Crystal record: Mo3WSe2Te6 (Pmm2)

Mo3WSe2Te6 was built from Mo2SeTe3 (Pmm2; itself made from MoTe2 by substitution) by replacing 25% of the Mo by W in an ordered pattern.

Method
rev-vdW-DF2: plane-wave DFT (VASP), gave the structure
HSE06@PBE: hybrid DFT (GPAW), at the rev-vdW-DF2 geometry
GLLB-SC: DFT with a model potential (GPAW), at the rev-vdW-DF2 geometry

Computing times, on virtual CPUs of a shared server
Method | k-points | One run
rev-vdW-DF2 (VASP) | 7×2×4 | not given
GLLB-SC (GPAW) | 7×2×4 | 2.2 min on 4 CPUs
HSE06@PBE (GPAW) | 4×1×3 | 1.6 min on 4 CPUs
One run is the wall time to compute the 12-atom cell from scratch, at fixed geometry with those k-points, plus any analysis of its bands, orbitals and charges, which differs between methods.

The HSE06@PBE k-mesh misses a band edge, which was reached by a step of 0.19 eV along the rev-vdW-DF2 bands. Spin-orbit coupling is left out of the properties listed below, though the crystal holds Te and W. In rev-vdW-DF2, the conduction edge lies off the points of symmetry and was only roughly located, which at times puts the electron mass 10% or more off.

Structure
data_Mo3WSe2Te6
_symmetry_space_group_name_H-M 'Pmm2'
_symmetry_Int_Tables_number 25
_cell_length_a 3.478
_cell_length_b 13.888
_cell_length_c 6.019
_cell_angle_alpha 90
_cell_angle_beta 90
_cell_angle_gamma 90
loop_
_atom_site_label
_atom_site_fract_x
_atom_site_fract_y
_atom_site_fract_z
Se1 0.5 0.3811 0.6695
W1 0.5 0 0.6658
Mo1 0 0.5 0.8231
Mo2 0 0 0.1647
Mo3 0.5 0.5 0.3466
Te1 0 0.133 0.8318
Te2 0 0.3702 0.1667
Te3 0.5 0.1322 0.3319

Properties
Band gap (eV): rev-vdW-DF2 gives 0.66, HSE06@PBE gives 1.07, GLLB-SC gives 0.95
Formation energy (eV/atom): rev-vdW-DF2 gives −0.299
Volume per atom (Å³): rev-vdW-DF2 gives 24.22
Harmonic-mean electron mass (m_e): rev-vdW-DF2 gives 0.612, GLLB-SC gives 0.664

In rev-vdW-DF2 the gap is nearly direct; the conduction edge is mainly Mo d.

Stability
Its rev-vdW-DF2 energy of mixing from Mo2SeTe3 and W2SeTe3 in the Pmm2 structure is +4 meV/atom.